Computed properties of Ti2HfVN4 (R3m)

Ti2HfVN4 was built from Cr2HfVN4 (R3m; itself made from HfN by substitution) by replacing Cr by Al, then replacing Al by Ti.

Quantum ESPRESSO relaxed the cell in PBEsol, with GBRV 1.5 ultrasoft PBEsol pseudopotentials, cutoffs of 45 Ry for the orbitals and 360 Ry for the density, and Gaussian smearing of 0.1 eV. A copy was also relaxed with the machine-learned potential PET-OMat-S.

Computing times, on virtual CPUs of a shared Intel Xeon server
Method | k-points | One run
PBEsol (Quantum ESPRESSO) | 14×14×14 | 4.7 min on 8 CPUs
r2SCAN (VASP) | 14×14×14 | not given
v2-sregTM (VASP) | 14×14×14 | not given
RPA@r2SCAN (VASP) | n/a | not given
PET-OMat-S | n/a | under 1 s on 1 CPU
One run is the wall time to compute the 8-atom cell from scratch, at fixed geometry with those k-points, plus any analysis of its bands, orbitals and charges, which differs between methods. The RPA's time for a cell covers about twenty starts of its program, on the primitive cell and several k-meshes, which count as one run.

The density of states is a broadened average over interpolated bands, and can be 20% or more from the value at the Fermi level itself.

The crystal is trigonal (R3m). Its primitive cell in extended XYZ format, in Å:
8
Lattice="3.0196 0 0 -1.5098 -2.6151 0 0 1.7434 -9.7492" pbc="T T T"
N 1.51 0.872 -8.388
N 1.51 -0.872 -6.094
N 0 0 -3.721
N 0 -1.743 -1.291
V 0 0 -7.234
Ti 1.51 0.872 -4.92
Ti 1.51 -0.872 -2.514
Hf 1.51 -0.872 -9.708

At 0 K, PET-OMat-S finds it unstable, with imaginary vibration in a supercell of 32 atoms (down to 141i cm⁻¹). The RPA's numerical error is about 5 meV per atom in a crystal with a clear gap and 15 in one without, or at times three times that, so it doesn't resolve smaller differences. In RPA@r2SCAN (VASP), at the PBEsol geometry and so with some strain energy, this crystal's formation energy from the elements is −1.568 eV/atom.

Property | PBEsol | PET-OMat-S
Formation energy (eV/atom) | −1.735 | −1.573
Volume per atom (Å³) | 9.62 | 9.96
Bulk modulus (GPa) | n/a | 250
Density of states at E_F (states/eV per atom) | 0.47 | n/a

It has no band gap in PBEsol, and the states at the Fermi level are mainly Ti d and V d. PBEsol+DMFT in the program w2dynamics has no result, as it moved more charge than its fixed density allows.